Crystal record: Mn2Co3Ge (Cmmm)

Mn2Co3Ge was modelled from Mn2Co3Si (Cmmm) by replacing Si by Ge.

We optimised the atoms and lattice with plane-wave r2SCAN in VASP, keeping the symmetry. For comparison we relaxed it with PBEsol (VASP) and the machine-learned potential SevenNet-l3i5.

Computing times, on virtual CPUs of a shared Intel Xeon server
Method | k-points | One run
r2SCAN (VASP) | 8×8×6 | not given
PBEsol (VASP) | 8×8×6 | not given
TASK (VASP) | 8×8×6 | not given
SevenNet-l3i5 | n/a | 1 s on 1 CPU
PBEsol+DMFT (w2dynamics) | 10×6×10 | 17 min on 16 CPUs
One run is the wall time to compute the 12-atom cell from scratch, at fixed geometry with those k-points, plus any analysis of its bands, orbitals and charges, which differs between methods. DMFT's k-points and times are for primitive cells, which can have fewer atoms, and one run covers its bands and all the iterations of its loop.

r2SCAN tends to overstate a metal's moments. The formation energy's elemental references include antiferromagnetic fcc Mn. The density of states is a broadened average over interpolated bands, and can be 20% or more from the value at the Fermi level itself. The spins were started parallel, and another order may lie lower.

The crystal is orthorhombic (Cmmm). Its primitive cell in POSCAR format:
Mn2Co3Ge
1.0
-5.1568 -3.8325 0
6.4249 0.0056 0
0 0 5.6804
Ge Mn Co
2 4 6
Direct
0.6585 0.3415 0.5
0.3415 0.6585 0.5
0 0 0
0 0 0.5
0.6668 0.3332 0
0.3332 0.6668 0
0.5 0.5 0.2473
0.5 0.5 0.7527
0.8311 0.1689 0.2565
0.1689 0.8311 0.7435
0.1689 0.8311 0.2565
0.8311 0.1689 0.7435

Property | Method and value
Formation energy (eV/atom) | r2SCAN gives −0.222, PBEsol gives −0.142, SevenNet-l3i5 gives −0.121
Spin moment per atom (μB) | r2SCAN gives 1.57, PBEsol gives 1.50
Volume per atom (Å³) | r2SCAN gives 11.64, PBEsol gives 11.30, SevenNet-l3i5 gives 11.65
Density of states within 0.4 eV of E_F (states/eV per atom) | r2SCAN gives 0.65, PBEsol gives 0.60

It has no band gap in r2SCAN, and the states at the Fermi level are mainly Co d and Mn d. Dynamical mean-field theory (PBEsol+DMFT in w2dynamics; U = 7.3 eV and J = 0.88 eV on Co d; U = 6 eV and J = 0.76 eV on Mn d) describes the paramagnet at 600 K. Such results depend on U and J. The paramagnet is a bad metal, in which d electrons of Mn scatter too strongly to form quasiparticles, so it has no mass enhancement. It has unscreened d moments of up to 3.5 μB.

A sample of this composition has been made, with a cell that fits P63/mmc (quoted by Larsen et al., 2022).

At 0 K, SevenNet-l3i5 finds it unstable, with imaginary vibration at the zone centre (down to 35i cm⁻¹).